MnFe3P4O16 (Pm)

The starting structure is Materials Project mp-756609.

Method
VASP relaxed the atoms and the lattice in PBE+U, with PBE PAW potentials (O, P, Mn_pv, Fe_pv), a 520 eV cutoff, Gaussian smearing of 0.05 eV, U = 3.9 eV on Mn d, U = 5.3 eV on Fe d and 5×4×2 k-points along the computed cell's own vectors. r2SCAN was run once at that geometry, with no U, from the same starting spins. The spins are collinear and spin–orbit coupling is left out, so no moment has an orbital part. An atom's moment is the part within a sphere round it, so the atoms' moments needn't add up to the cell's. In a test, such moments on V to Ni lay typically 0.2 to 0.4 μB from measured ordered moments. In a test, a search of spin orders like the one below ended with antiparallel spins for three in four known antiferromagnets, and with parallel ones for seven in eight ferromagnets.

Computing times, on virtual CPUs of a shared Intel Xeon server
Method | k-points | Work | Runs | Total CPU time
PBE+U (VASP) | 5×4×2 | 1 cell of 24 atoms, relaxed | 6 | 2.4 h
r2SCAN (VASP) | 5×4×2 | 1 cell of 24 atoms, fixed geometry | 1 | 53 min
A total includes any relaxation, mostly from another method's geometry, and further runs for band edges, spin states, other properties or references, whose cells and meshes can differ.

The PBE+U formation energy is against the pure elements, each relaxed by the same method but with no U on Mn or Fe. It includes the fitted corrections of Wang et al. (2021) that the Materials Project uses: −0.687 eV for each O, −1.668 eV for each Mn and −2.256 eV for each Fe. In a test on known compounds, such values lay typically 0.05 eV per atom from measured enthalpies, and over 0.18 in one case of ten. It doesn't show whether the crystal is stable against other compounds.

Results
Property | Method and value
Net spin moment of the 24-atom cell | PBE+U gives 1.00 μB, r2SCAN gives 1.00 μB
Formation energy | PBE+U gives −2.359 eV/atom
Volume | PBE+U gives 11.96 Å³ per atom

In PBE+U the state given has antiparallel spins that don't cancel, and a gap at the computed k-points. Its spins started with sizes of 5 μB on Mn and 5 μB on Fe. The crystal was first relaxed from a start with parallel spins, and two other patterns of signs were then tried at that geometry. The lower lay 35 meV per atom of Fe or Mn below the first state, so it was relaxed in its turn and is the one given. The first had parallel spins, with a net moment of 19.00 μB for this cell. An order that wasn't tried may lie lower. The relaxation kept the symmetry of the atoms and their starting spins. Any distortions of under 0.02 Å were then averaged out.

Structure
The crystal is monoclinic, Pm (No. 6), with a = 4.876 Å, b = 5.930 Å, c = 9.930 Å, β = 90.5°. These and the sites are of the conventional cell, and the computed one has 24 atoms.

Element | Site | Position | Spin moment in PBE+U (μB) | Spin moment in r2SCAN (μB)
O | 1b | 0.8487, 1/2, 0.5546 | −0.07 | −0.09
O | 2c | 0.7538, 0.2988, 0.3309 | 0.06 | 0.05
O | 1a | 0.7821, 0, 0.6195 | 0.09 | 0.12
O | 1a | 0.7218, 0, 0.1224 | 0.04 | 0.01
O | 2c | 0.7434, 0.2975, 0.8284 | 0.01 | 0.01
O | 1b | 0.6605, 1/2, 0.0539 | 0.07 | 0.09
O | 1a | 0.3572, 0, 0.9464 | 0.10 | 0.13
O | 2c | 0.2652, 0.2052, 0.1693 | 0.07 | 0.08
O | 1b | 0.2882, 1/2, 0.8780 | −0.10 | −0.12
O | 1b | 0.2139, 1/2, 0.3777 | 0.09 | 0.11
O | 2c | 0.2403, 0.2022, 0.6696 | 0.00 | 0.00
O | 1a | 0.1514, 0, 0.4442 | 0.03 | 0.01
P | 1b | 0.9071, 1/2, 0.4037 | 0.00 | −0.01
P | 1b | 0.5974, 1/2, 0.9033 | 0.00 | 0.00
P | 1a | 0.4067, 0, 0.0990 | 0.01 | 0.00
P | 1a | 0.0905, 0, 0.5960 | 0.00 | 0.00
Mn | 1a | 0.9311, 0, 0.2829 | −3.88 | −3.74
Fe | 1a | 0.5434, 0, 0.7749 | 4.33 | 4.16
Fe | 1b | 0.4523, 1/2, 0.2215 | 4.34 | 4.17
Fe | 1b | 0.0422, 1/2, 0.7255 | −4.33 | −4.15